Relaxed structures: TiTaGe2Si2

Films of TiTaGe2Si2 with (100) faces were cut to different thicknesses. Each has the bulk's composition, and bare surfaces. Indices refer to the conventional cell of the ordered crystal (C2). The in-plane lattice was held at the bulk's, and all atoms relaxed.

The (100) surface of TiTaGe2Si2 (C2), 4.3 Å film, relaxed in PBE (GPAW):
12
Lattice="5.0217 0 0 0 8.5204 0 0 0 15.1524" pbc="T T F"
Ge 4.43 3.797 5.985
Si 1.644 2.377 6.328
Ge 1.179 5.961 6.269
Si 3.589 0.56 6.784
Ti 3.681 6.518 6.783
Ta 1.05 8.478 7.184
Ta 2.551 4.218 7.969
Ti 4.942 2.257 8.369
Si 0.013 4.82 8.368
Si 1.957 6.637 8.825
Ge 2.423 1.701 8.884
Ge 4.193 8.057 9.167

The (100) surface of TiTaGe2Si2 (C2), 6.5 Å film, relaxed in PBE (GPAW):
18
Lattice="5.0217 0 0 0 8.5204 0 0 0 17.3048" pbc="T T F"
Si 3.76 0.597 6.377
Ge 3.939 3.702 6.412
Ge 1.191 5.763 6.367
Si 1.459 2.661 6.575
Ti 3.675 6.466 6.567
Ta 1.228 8.512 6.602
Ge 2.401 1.345 8.652
Ti 4.912 2.173 8.652
Ta 2.401 4.262 8.652
Si 4.912 5.027 8.652
Si 2.401 7.086 8.652
Ge 4.912 7.78 8.652
Si 3.343 2.661 10.73
Ti 1.127 6.466 10.737
Ta 3.574 8.512 10.703
Si 1.042 0.597 10.928
Ge 0.863 3.702 10.892
Ge 3.611 5.763 10.938

The (100) surface of TiTaGe2Si2 (C2), 8.6 Å film, relaxed in PBE (GPAW):
24
Lattice="5.0217 0 0 0 8.5204 0 0 0 19.4571" pbc="T T F"
Ge 3.966 3.683 6.204
Ge 1.151 5.827 6.352
Si 3.672 0.588 6.491
Si 1.504 2.614 6.45
Ti 3.639 6.487 6.645
Ta 1.148 8.514 6.714
Ta 2.397 4.264 8.447
Ti 4.89 2.165 8.506
Si 4.91 4.998 8.485
Ge 2.397 1.377 8.685
Si 2.24 7.088 8.711
Ge 4.754 7.778 8.768
Si 3.763 2.828 10.746
Ge 1.248 3.518 10.689
Ge 3.606 5.637 10.772
Ta 3.605 0.004 11.011
Si 1.092 0.738 10.972
Ti 1.113 6.425 10.951
Ta 4.855 4.254 12.744
Ti 2.364 2.226 12.812
Si 2.33 4.848 12.966
Si 4.499 6.874 13.007
Ge 4.852 1.566 13.105
Ge 2.037 7.944 13.253
